Relaxed structures: Zr2NbVO8F2

In Zr2NbVO8F2, every Zr atom was replaced by Ti, Sn or Hf. Each began in the structure of Zr2NbVO8F2, and the atoms and the lattice relaxed within its symmetry.

Ti2NbVO8F2 (Cm), relaxed in PBEsol (VASP):
{"group": "Cm", "cell": {"a": 8.926, "b": 6.718, "c": 8.146, "beta": 120.85}, "sites": [["F", "2a", 0.0847, 0, 0.917], ["F", "2a", 0.4237, 0.5, 0.0804], ["Nb", "2a", 0.3711, 0, 0.7047], ["O", "2a", 0.0962, 0.5, 0.7515], ["O", "2a", 0.2195, 0, 0.444], ["O", "2a", 0.2644, 0.5, 0.5385], ["O", "2a", 0.4119, 0, 0.2477], ["O", "4b", 0.1634, 0.2916, 0.2015], ["O", "4b", 0.336, 0.219, 0.8117], ["Ti", "2a", 0.1842, 0, 0.1974], ["Ti", "2a", 0.3195, 0.5, 0.7983], ["V", "2a", 0.126, 0.5, 0.2941]]}

Ti2NbVO8F2 (Cm), relaxed in r2SCAN (VASP):
{"group": "Cm", "cell": {"a": 8.864, "b": 6.733, "c": 8.004, "beta": 119.89}, "sites": [["F", "2a", 0.0826, 0, 0.9117], ["F", "2a", 0.4256, 0.5, 0.0858], ["Nb", "2a", 0.3669, 0, 0.7071], ["O", "2a", 0.0919, 0.5, 0.7511], ["O", "2a", 0.2172, 0, 0.4439], ["O", "2a", 0.2678, 0.5, 0.5386], ["O", "2a", 0.4158, 0, 0.2473], ["O", "4b", 0.167, 0.2922, 0.1964], ["O", "4b", 0.3322, 0.2191, 0.8165], ["Ti", "2a", 0.1867, 0, 0.1956], ["Ti", "2a", 0.317, 0.5, 0.8008], ["V", "2a", 0.1303, 0.5, 0.2923]]}

Sn2NbVO8F2 (Cm), relaxed in PBEsol (VASP):
{"group": "Cm", "cell": {"a": 8.966, "b": 6.87, "c": 8.506, "beta": 120.73}, "sites": [["F", "2a", 0.0965, 0, 0.9283], ["F", "2a", 0.4117, 0.5, 0.0723], ["Nb", "2a", 0.3594, 0, 0.6969], ["O", "2a", 0.0717, 0.5, 0.7197], ["O", "2a", 0.1985, 0, 0.4509], ["O", "2a", 0.2849, 0.5, 0.5331], ["O", "2a", 0.4332, 0, 0.2713], ["O", "4b", 0.1685, 0.2969, 0.2047], ["O", "4b", 0.3336, 0.2141, 0.8096], ["Sn", "2a", 0.183, 0, 0.2077], ["Sn", "2a", 0.32, 0.5, 0.7895], ["V", "2a", 0.137, 0.5, 0.3016]]}

Sn2NbVO8F2 (Cm), relaxed in r2SCAN (VASP):
{"group": "Cm", "cell": {"a": 8.934, "b": 6.877, "c": 8.312, "beta": 119.68}, "sites": [["F", "2a", 0.0909, 0, 0.9199], ["F", "2a", 0.4174, 0.5, 0.0803], ["Nb", "2a", 0.3579, 0, 0.7019], ["O", "2a", 0.0711, 0.5, 0.7257], ["O", "2a", 0.2017, 0, 0.4524], ["O", "2a", 0.2824, 0.5, 0.5318], ["O", "2a", 0.4337, 0, 0.2651], ["O", "4b", 0.1714, 0.2965, 0.199], ["O", "4b", 0.3303, 0.2149, 0.8152], ["Sn", "2a", 0.1857, 0, 0.2044], ["Sn", "2a", 0.3172, 0.5, 0.7929], ["V", "2a", 0.1386, 0.5, 0.2971]]}

Hf2NbVO8F2 (Cm), relaxed in PBEsol (VASP):
{"group": "Cm", "cell": {"a": 9.269, "b": 6.958, "c": 8.348, "beta": 119.92}, "sites": [["F", "2a", 0.0776, 0, 0.9089], ["F", "2a", 0.4295, 0.5, 0.0853], ["Hf", "2a", 0.1897, 0, 0.1977], ["Hf", "2a", 0.3135, 0.5, 0.7958], ["Nb", "2a", 0.3706, 0, 0.7093], ["O", "2a", 0.0883, 0.5, 0.7617], ["O", "2a", 0.2343, 0, 0.4563], ["O", "2a", 0.2521, 0.5, 0.5271], ["O", "2a", 0.4216, 0, 0.2396], ["O", "4b", 0.1662, 0.2964, 0.2037], ["O", "4b", 0.3317, 0.2118, 0.8103], ["V", "2a", 0.127, 0.5, 0.2903]]}

Ti2NbVO8F2 (Cm), held on the lattice of Zr2NbVO8F2, relaxed in HSE06 (VASP):
{"group": "Cm", "cell": {"a": 9.163, "b": 6.825, "c": 6.679, "beta": 109.25}, "sites": [["F", "2a", 0.0089, 0, 0.1697], ["F", "2a", 0.1462, 0, 0.8695], ["Nb", "2a", 0.342, 0, 0.7841], ["O", "2a", 0.0581, 0.5, 0.8633], ["O", "2a", 0.1276, 0.5, 0.4854], ["O", "2a", 0.286, 0, 0.4903], ["O", "2a", 0.4093, 0, 0.1277], ["O", "4b", 0.2062, 0.2905, 0.1988], ["O", "4b", 0.3293, 0.2776, 0.8091], ["Ti", "2a", 0.2103, 0, 0.2024], ["Ti", "2a", 0.2252, 0.5, 0.7674], ["V", "2a", 0.1153, 0.5, 0.2243]]}

Ti2NbVO8F2 (Cm), held on the lattice of Zr2NbVO8F2, relaxed in PBEsol (VASP):
{"group": "Cm", "cell": {"a": 9.164, "b": 6.832, "c": 6.647, "beta": 109.23}, "sites": [["F", "2a", 0.0055, 0, 0.167], ["F", "2a", 0.1438, 0, 0.8648], ["Nb", "2a", 0.3415, 0, 0.7845], ["O", "2a", 0.0594, 0.5, 0.8675], ["O", "2a", 0.1289, 0.5, 0.4867], ["O", "2a", 0.2852, 0, 0.4894], ["O", "2a", 0.408, 0, 0.1294], ["O", "4b", 0.2067, 0.2885, 0.1968], ["O", "4b", 0.3328, 0.2784, 0.8135], ["Ti", "2a", 0.2074, 0, 0.1979], ["Ti", "2a", 0.2267, 0.5, 0.7707], ["V", "2a", 0.1147, 0.5, 0.2215]]}

Ti2NbVO8F2 (Cm), held on the lattice of Zr2NbVO8F2, relaxed in r2SCAN (VASP):
{"group": "Cm", "cell": {"a": 9.182, "b": 6.841, "c": 6.69, "beta": 109.17}, "sites": [["F", "2a", 0.0049, 0, 0.168], ["F", "2a", 0.1447, 0, 0.8678], ["Nb", "2a", 0.342, 0, 0.7823], ["O", "2a", 0.0591, 0.5, 0.8644], ["O", "2a", 0.13, 0.5, 0.4872], ["O", "2a", 0.2842, 0, 0.4893], ["O", "2a", 0.4089, 0, 0.1295], ["O", "4b", 0.2055, 0.2885, 0.1959], ["O", "4b", 0.3331, 0.278, 0.8139], ["Ti", "2a", 0.2069, 0, 0.1977], ["Ti", "2a", 0.2276, 0.5, 0.7707], ["V", "2a", 0.1144, 0.5, 0.2235]]}
